Relaxed structures: MnFeV2O7

One point defect at a time was put into MnFeV2O7: O vacancy (site 2 of 4); O vacancy (site 4 of 4). The perfect cell has 33 atoms. Its lattice was held, and the atoms relaxed.

MnFeV2O7 (C2), spin-polarized, relaxed in PBE:
{"group": "C2", "cell": {"a": 6.395, "b": 8.69, "c": 5.04, "beta": 102.39}, "sites": [["Fe", "2a", 0, 0.1817, 0], ["Mn", "2a", 0, 0.8119, 0], ["O", "2b", 0, 0.5211, 0.5], ["O", "4c", 0.0774, 0.9941, 0.2788], ["O", "4c", 0.2131, 0.3329, 0.2149], ["O", "4c", 0.236, 0.6642, 0.1862], ["V", "4c", 0.2437, 0.5015, 0.3943]]}

A neutral O vacancy (site 2 of 4) in MnFeV2O7 (C2), 33-atom cell, spin-polarized, relaxed in PBE:
32
Lattice="3.1497 4.2801 -4.9218 -0.9642 6.0209 4.9231 6.0352 0.8702 4.9231" pbc="T T T"
O 3.034 4.2 -3.683
V 2.422 3.625 -2.061
O 3.931 4.928 -1.394
O 6.863 4.405 -0.986
O 2.293 7.887 -0.899
Mn 2.503 6.071 0.041
Fe 5.219 4.302 0.149
O 6.101 5.912 0.996
O 3.831 7.684 1.154
O 3.595 4.892 1.362
V 1.182 1.539 1.936
V 5.084 6.914 2.03
O 7.554 3.045 2.344
O 6.16 8.168 2.522
O 2.241 2.809 2.629
V 3.17 4.249 2.962
V 7.115 9.586 3.053
O 4.534 6.25 3.578
O 4.494 3.637 3.926
O 2.086 5.213 3.921
O 7.396 5.314 3.943
Mn 4.75 1.891 4.886
Fe 0.339 5.052 4.891
Mn 3.131 6.826 4.931
Fe 5.708 5.068 4.963
O 4.291 8.477 5.682
O 1.339 6.791 5.762
O 6.727 6.766 5.882
O 6.054 3.386 6.023
O 4.33 5.885 6.3
V 5.582 7.703 6.763
O 5.144 7.083 8.409

A neutral O vacancy (site 4 of 4) in MnFeV2O7 (C2), 33-atom cell, spin-polarized, relaxed in PBE:
32
Lattice="3.1497 4.2801 -4.9218 -0.9642 6.0209 4.9231 6.0352 0.8702 4.9231" pbc="T T T"
V 2.697 3.527 -1.688
O 3.606 5.21 -1.371
O 6.843 4.54 -1.081
O 2.26 8.054 -0.904
O 3.838 2.749 -0.608
Fe 5.136 4.237 0.138
Mn 2.567 6.313 0.151
O 6.117 5.838 1.012
O 5.796 2.696 1.134
O 3.928 7.696 1.056
O 3.591 4.961 1.371
V 0.995 1.468 1.857
V 5.105 6.875 2.015
O 1.289 8.134 2.16
O 2.082 2.807 2.495
O 6.173 8.134 2.575
V 3.015 4.211 2.877
V 7.043 9.613 2.972
O 4.543 6.3 3.579
O 1.99 5.274 3.759
O 4.31 3.657 3.894
O 7.254 4.811 3.887
Mn 4.686 1.847 4.775
Fe 0.258 5.141 4.931
Fe 5.588 5.07 4.897
Mn 3.023 6.833 4.866
O 1.201 6.586 5.82
O 6.735 6.651 5.778
O 5.812 3.143 5.888
O 4.202 5.862 6.241
V 6.013 7.846 6.858
O 5.298 7.231 8.388
